Relaxed structures: CdSe

In CdSe, one Cd atom in 18 was replaced by V, Cr or Pd. All runs used one cell of 36 atoms, in which the atoms and the lattice relaxed.

V substituting for Cd in CdSe (P63mc), 1 in 18, spin-polarized, relaxed in r2SCAN (doubtful: the k-mesh, or the interpolation on it, may be too coarse):
{"group": "R3m", "cell": {"a": 13.01, "c": 21.154}, "sites": [["Cd", "3a", 0, 0, 0.2235], ["Cd", "3a", 0, 0, 0.889], ["Cd", "9b", 0.2199, 0.11, 0.7199], ["Cd", "9b", 0.2218, 0.1109, 0.056], ["Cd", "9b", 0.2219, 0.1109, 0.391], ["Cd", "18c", 0.0014, 0.3344, 0.5559], ["Se", "3a", 0, 0, 0.0142], ["Se", "3a", 0, 0, 0.3491], ["Se", "3a", 0, 0, 0.6717], ["Se", "9b", 0.2141, 0.107, 0.5179], ["Se", "9b", 0.2215, 0.1107, 0.8458], ["Se", "9b", 0.222, 0.111, 0.1816], ["Se", "18c", 0.0001, 0.3342, 0.6816], ["V", "3a", 0, 0, 0.5519]]}

V substituting for Cd in CdSe (P63mc), 1 in 18, spin-polarized, relaxed in PBEsol:
{"group": "R3m", "cell": {"a": 12.887, "c": 20.982}, "sites": [["Cd", "3a", 0, 0, 0.2232], ["Cd", "3a", 0, 0, 0.8891], ["Cd", "9b", 0.2197, 0.1099, 0.7198], ["Cd", "9b", 0.2214, 0.1107, 0.3914], ["Cd", "9b", 0.2219, 0.111, 0.056], ["Cd", "18c", 0.0013, 0.3341, 0.5559], ["Se", "3a", 0, 0, 0.0142], ["Se", "3a", 0, 0, 0.3487], ["Se", "3a", 0, 0, 0.6704], ["Se", "9b", 0.2116, 0.1058, 0.5183], ["Se", "9b", 0.2215, 0.1107, 0.8457], ["Se", "9b", 0.2221, 0.111, 0.1815], ["Se", "18c", 0.001, 0.3334, 0.0149], ["V", "3a", 0, 0, 0.5523]]}

Cr substituting for Cd in CdSe (P63mc), 1 in 18, spin-polarized, relaxed in r2SCAN:
{"group": "R3m", "cell": {"a": 12.959, "c": 21.258}, "sites": [["Cd", "3a", 0, 0, 0.2214], ["Cd", "3a", 0, 0, 0.8897], ["Cd", "9b", 0.2205, 0.1102, 0.7228], ["Cd", "9b", 0.2211, 0.1106, 0.3898], ["Cd", "9b", 0.2219, 0.4437, 0.7222], ["Cd", "18c", 0.0029, 0.3351, 0.2223], ["Cr", "3a", 0, 0, 0.5574], ["Se", "3a", 0, 0, 0.0145], ["Se", "3a", 0, 0, 0.3463], ["Se", "3a", 0, 0, 0.6777], ["Se", "9b", 0.2112, 0.1056, 0.515], ["Se", "9b", 0.2217, 0.4434, 0.8474], ["Se", "9b", 0.2221, 0.4442, 0.5144], ["Se", "18c", 0.0003, 0.3341, 0.0142]]}

Cr substituting for Cd in CdSe (P63mc), 1 in 18, spin-polarized, relaxed in PBEsol:
{"group": "R3m", "cell": {"a": 12.854, "c": 21.052}, "sites": [["Cd", "3a", 0, 0, 0.2223], ["Cd", "3a", 0, 0, 0.8897], ["Cd", "9b", 0.2197, 0.1099, 0.7214], ["Cd", "9b", 0.221, 0.1105, 0.3907], ["Cd", "9b", 0.222, 0.444, 0.7225], ["Cd", "18c", 0.0001, 0.3319, 0.5559], ["Cr", "3a", 0, 0, 0.5551], ["Se", "3a", 0, 0, 0.0144], ["Se", "3a", 0, 0, 0.3473], ["Se", "3a", 0, 0, 0.6732], ["Se", "9b", 0.2096, 0.1048, 0.5167], ["Se", "9b", 0.2219, 0.4438, 0.8477], ["Se", "9b", 0.2219, 0.111, 0.8466], ["Se", "18c", 0.0007, 0.3339, 0.0145]]}

Pd substituting for Cd in CdSe (P63mc), 1 in 18, spin-polarized, relaxed in r2SCAN:
{"group": "R3m", "cell": {"a": 13.004, "c": 21.084}, "sites": [["Cd", "3a", 0, 0, 0.2238], ["Cd", "3a", 0, 0, 0.8886], ["Cd", "9b", 0.2197, 0.1099, 0.7191], ["Cd", "9b", 0.2215, 0.1107, 0.3924], ["Cd", "9b", 0.2222, 0.1111, 0.0557], ["Cd", "18c", 0.0008, 0.3336, 0.5554], ["Pd", "3a", 0, 0, 0.5521], ["Se", "3a", 0, 0, 0.0141], ["Se", "3a", 0, 0, 0.3495], ["Se", "3a", 0, 0, 0.6716], ["Se", "9b", 0.2165, 0.1083, 0.5186], ["Se", "9b", 0.2215, 0.1108, 0.8457], ["Se", "9b", 0.2217, 0.1109, 0.1816], ["Se", "18c", 0.0014, 0.3334, 0.0149]]}

Pd substituting for Cd in CdSe (P63mc), 1 in 18, spin-polarized, relaxed in PBEsol:
{"group": "R3m", "cell": {"a": 12.854, "c": 21.005}, "sites": [["Cd", "3a", 0, 0, 0.2225], ["Cd", "3a", 0, 0, 0.8896], ["Cd", "9b", 0.2185, 0.1092, 0.7213], ["Cd", "9b", 0.2213, 0.1106, 0.3913], ["Cd", "9b", 0.2218, 0.4436, 0.7222], ["Cd", "18c", 0.0021, 0.3349, 0.2222], ["Pd", "3a", 0, 0, 0.5542], ["Se", "3a", 0, 0, 0.0146], ["Se", "3a", 0, 0, 0.3477], ["Se", "3a", 0, 0, 0.6733], ["Se", "9b", 0.2119, 0.106, 0.5168], ["Se", "9b", 0.222, 0.4441, 0.8477], ["Se", "9b", 0.2221, 0.111, 0.8469], ["Se", "18c", 0.0001, 0.3326, 0.3478]]}
